Relaxed structures: SnGeSb4Te8

Sheets with different numbers of (100) layers were taken from layered SnGeSb4Te8, stacked as in the bulk. Indices refer to the conventional cell of the ordered crystal (C2/m). On the hexagonal axes of the simpler crystal in which Ge and Sn aren't told apart, (100) is of the type {0001}. Each sheet stands free in vacuum, and its atoms and in-plane lattice relaxed.

SnGeSb4Te8 (C2/m), relaxed in r2SCAN+rVV10 (VASP):
{"group": "C2/m", "cell": {"a": 27.91, "b": 4.301, "c": 7.471, "beta": 95.29}, "sites": [["Ge", "2a", 0, 0, 0], ["Sb", "4i", 0.1353, 0, 0.7143], ["Sb", "4i", 0.136, 0.5, 0.2106], ["Sn", "2d", 0, 0.5, 0.5], ["Te", "4i", 0.0629, 0.5, 0.8642], ["Te", "4i", 0.065, 0, 0.3455], ["Te", "4i", 0.1957, 0.5, 0.5692], ["Te", "4i", 0.1967, 0, 0.0635]]}

A sheet of SnGeSb4Te8 (C2/m), 1 layer, relaxed in r2SCAN+rVV10 (VASP):
14
Lattice="4.2853 0 0 0 7.4411 0 0 0 23.9991" pbc="T T F"
Te 2.143 3.74 6.544
Te 0 7.405 6.508
Sb 2.143 1.216 8.186
Sb 0 4.966 8.216
Te 0 2.407 10.182
Te 2.143 6.275 10.244
Ge 0 0 12
Sn 2.143 3.721 12
Te 2.143 1.166 13.755
Te 0 5.034 13.817
Sb 0 2.476 15.784
Sb 2.143 6.225 15.813
Te 0 0.036 17.492
Te 2.143 3.701 17.455

A sheet of SnGeSb4Te8 (C2/m), 2 layers, relaxed in r2SCAN+rVV10 (VASP):
28
Lattice="4.2939 0 0 0 7.4575 0 0 0 37.6968" pbc="T T F"
Te 0 7.407 6.419
Te 2.147 3.737 6.457
Sb 2.147 1.195 8.087
Sb 0 4.95 8.127
Te 0 2.4 10.079
Te 2.147 6.278 10.149
Sn 2.147 3.701 11.881
Ge 0 7.422 11.904
Te 2.147 1.16 13.648
Te 0 5.034 13.699
Sb 0 2.457 15.665
Sb 2.147 6.216 15.678
Te 2.147 3.702 17.342
Te 0 0.018 17.367
Te 2.147 1.255 20.329
Te 0 5.028 20.355
Sb 0 2.514 22.019
Sb 2.147 6.273 22.032
Te 0 0.112 24.049
Te 2.147 3.696 23.997
Ge 2.147 1.308 25.793
Sn 0 5.029 25.816
Te 0 2.452 27.548
Te 2.147 6.33 27.617
Sb 0 0.078 29.61
Sb 2.147 3.78 29.57
Te 0 4.993 31.24
Te 2.147 1.324 31.278
